Relaxed structures: PdZn

In PdZn, every Pd atom was replaced by Co, Cu or Pt. Each began in the structure of PdZn, and the atoms and the lattice relaxed within its symmetry.

PdZn (Pmmn), relaxed in PBEsol (our DFT code):
{"group": "Pmmn", "origin": 2, "cell": {"a": 2.791, "b": 3.815, "c": 5.274}, "sites": [["Pd", "2a", 0.25, 0.25, 0.8478], ["Zn", "2a", 0.25, 0.25, 0.3551]]}

PdZn (Pmmn), relaxed in SCAN+rVV10 (VASP):
{"group": "Pmmn", "origin": 2, "cell": {"a": 2.788, "b": 3.793, "c": 5.288}, "sites": [["Pd", "2a", 0.25, 0.25, 0.8461], ["Zn", "2a", 0.25, 0.25, 0.3562]]}

PdZn (Pmmn), relaxed in HISS (our DFT code):
{"group": "Pmmn", "origin": 2, "cell": {"a": 2.857, "b": 3.882, "c": 5.254}, "sites": [["Pd", "2a", 0.25, 0.25, 0.8408], ["Zn", "2a", 0.25, 0.25, 0.3452]]}

PdZn (Pmmn), relaxed in HSE06 (our DFT code):
{"group": "Pmmn", "origin": 2, "cell": {"a": 2.854, "b": 3.879, "c": 5.292}, "sites": [["Pd", "2a", 0.25, 0.25, 0.8425], ["Zn", "2a", 0.25, 0.25, 0.3473]]}

PdZn (Pmmn), relaxed in vdW-DF-cx (SIESTA):
{"group": "Pmmn", "origin": 2, "cell": {"a": 2.779, "b": 3.794, "c": 5.313}, "sites": [["Pd", "2a", 0.25, 0.25, 0.8493], ["Zn", "2a", 0.25, 0.25, 0.3619]]}

CoZn (Pmmn), spin-polarized, relaxed in r2SCAN (our DFT code) (doubtful):
{"group": "Pmmn", "origin": 2, "cell": {"a": 2.631, "b": 3.417, "c": 5.376}, "sites": [["Co", "2a", 0.25, 0.25, 0.8913], ["Zn", "2a", 0.25, 0.25, 0.3643]]}

CoZn (Pmmn), spin-polarized, relaxed in SCAN+rVV10 (VASP) (doubtful: it relaxed to a cell whose proportions differ from the given one's by over 8%):
{"group": "Pmmn", "origin": 2, "cell": {"a": 2.589, "b": 3.613, "c": 5.116}, "sites": [["Co", "2a", 0.25, 0.25, 0.8795], ["Zn", "2a", 0.25, 0.25, 0.3657]]}

CoZn (Pmmn), spin-polarized, relaxed in HISS (our DFT code) (doubtful):
{"group": "Pmmn", "origin": 2, "cell": {"a": 2.669, "b": 3.821, "c": 5.282}, "sites": [["Co", "2a", 0.25, 0.25, 0.8699], ["Zn", "2a", 0.25, 0.25, 0.3614]]}

CoZn (Pmmn), spin-polarized, relaxed in HSE06 (our DFT code) (doubtful):
{"group": "Pmmn", "origin": 2, "cell": {"a": 2.695, "b": 3.742, "c": 5.232}, "sites": [["Co", "2a", 0.25, 0.25, 0.8748], ["Zn", "2a", 0.25, 0.25, 0.3605]]}

CuZn (Pmmn), relaxed in PBEsol (our DFT code):
{"group": "Pmmn", "origin": 2, "cell": {"a": 2.635, "b": 3.615, "c": 5.197}, "sites": [["Cu", "2a", 0.25, 0.25, 0.8761], ["Zn", "2a", 0.25, 0.25, 0.362]]}

CuZn (Pmmn), relaxed in r2SCAN (our DFT code):
{"group": "Pmmn", "origin": 2, "cell": {"a": 2.646, "b": 3.628, "c": 5.219}, "sites": [["Cu", "2a", 0.25, 0.25, 0.8762], ["Zn", "2a", 0.25, 0.25, 0.3619]]}

CuZn (Pmmn), relaxed in SCAN+rVV10 (VASP):
{"group": "Pmmn", "origin": 2, "cell": {"a": 2.619, "b": 3.613, "c": 5.179}, "sites": [["Cu", "2a", 0.25, 0.25, 0.877], ["Zn", "2a", 0.25, 0.25, 0.3628]]}

CuZn (Pmmn), relaxed in HISS (our DFT code) (doubtful: it relaxed to a cell whose proportions differ from the given one's by over 8%):
{"group": "Pmmn", "origin": 2, "cell": {"a": 2.593, "b": 3.869, "c": 5.18}, "sites": [["Cu", "2a", 0.25, 0.25, 0.8739], ["Zn", "2a", 0.25, 0.25, 0.3632]]}

CuZn (Pmmn), relaxed in HSE06 (our DFT code) (doubtful: it relaxed to a cell whose proportions differ from the given one's by over 8%):
{"group": "Pmmn", "origin": 2, "cell": {"a": 2.605, "b": 3.875, "c": 5.204}, "sites": [["Cu", "2a", 0.25, 0.25, 0.874], ["Zn", "2a", 0.25, 0.25, 0.3623]]}

CuZn (Pmmn), relaxed in vdW-DF-cx (SIESTA):
{"group": "Pmmn", "origin": 2, "cell": {"a": 2.655, "b": 3.565, "c": 5.221}, "sites": [["Cu", "2a", 0.25, 0.25, 0.8764], ["Zn", "2a", 0.25, 0.25, 0.3651]]}

PtZn (Pmmn), relaxed in PBEsol (our DFT code):
{"group": "Pmmn", "origin": 2, "cell": {"a": 2.767, "b": 3.853, "c": 5.352}, "sites": [["Pt", "2a", 0.25, 0.25, 0.8451], ["Zn", "2a", 0.25, 0.25, 0.358]]}

PtZn (Pmmn), relaxed in SCAN+rVV10 (VASP):
{"group": "Pmmn", "origin": 2, "cell": {"a": 2.737, "b": 3.846, "c": 5.326}, "sites": [["Pt", "2a", 0.25, 0.25, 0.8424], ["Zn", "2a", 0.25, 0.25, 0.3565]]}

PtZn (Pmmn), relaxed in HISS (our DFT code):
{"group": "Pmmn", "origin": 2, "cell": {"a": 2.788, "b": 3.862, "c": 5.385}, "sites": [["Pt", "2a", 0.25, 0.25, 0.8437], ["Zn", "2a", 0.25, 0.25, 0.3562]]}

PtZn (Pmmn), relaxed in HSE06 (our DFT code):
{"group": "Pmmn", "origin": 2, "cell": {"a": 2.797, "b": 3.883, "c": 5.396}, "sites": [["Pt", "2a", 0.25, 0.25, 0.8435], ["Zn", "2a", 0.25, 0.25, 0.3553]]}

PtZn (Pmmn), relaxed in vdW-DF-cx (SIESTA):
{"group": "Pmmn", "origin": 2, "cell": {"a": 2.777, "b": 3.821, "c": 5.393}, "sites": [["Pt", "2a", 0.25, 0.25, 0.8461], ["Zn", "2a", 0.25, 0.25, 0.3636]]}

CoZn (Pmmn), held on the lattice of PdZn, spin-polarized, relaxed in PBEsol (our DFT code):
{"group": "Pmmn", "origin": 2, "cell": {"a": 2.791, "b": 3.815, "c": 5.274}, "sites": [["Co", "2a", 0.25, 0.25, 0.897], ["Zn", "2a", 0.25, 0.25, 0.3643]]}

CoZn (Pmmn), held on the lattice of PdZn, spin-polarized, relaxed in r2SCAN (our DFT code):
{"group": "Pmmn", "origin": 2, "cell": {"a": 2.821, "b": 3.831, "c": 5.297}, "sites": [["Co", "2a", 0.25, 0.25, 0.8838], ["Zn", "2a", 0.25, 0.25, 0.3598]]}

CoZn (Pmmn), held on the lattice of PdZn, spin-polarized, relaxed in SCAN+rVV10 (VASP):
{"group": "Pmmn", "origin": 2, "cell": {"a": 2.787, "b": 3.795, "c": 5.287}, "sites": [["Co", "2a", 0.25, 0.25, 0.877], ["Zn", "2a", 0.25, 0.25, 0.3562]]}

CoZn (Pmmn), held on the lattice of PdZn, spin-polarized, relaxed in HISS (our DFT code):
{"group": "Pmmn", "origin": 2, "cell": {"a": 2.857, "b": 3.88, "c": 5.257}, "sites": [["Co", "2a", 0.25, 0.25, 0.8682], ["Zn", "2a", 0.25, 0.25, 0.3593]]}

CoZn (Pmmn), held on the lattice of PdZn, spin-polarized, relaxed in HSE06 (our DFT code):
{"group": "Pmmn", "origin": 2, "cell": {"a": 2.854, "b": 3.88, "c": 5.292}, "sites": [["Co", "2a", 0.25, 0.25, 0.8718], ["Zn", "2a", 0.25, 0.25, 0.3572]]}

CoZn (Pmmn), held on the lattice of PdZn, spin-polarized, relaxed in vdW-DF-cx (SIESTA):
{"group": "Pmmn", "origin": 2, "cell": {"a": 2.778, "b": 3.794, "c": 5.314}, "sites": [["Co", "2a", 0.25, 0.25, 0.8952], ["Zn", "2a", 0.25, 0.25, 0.3652]]}
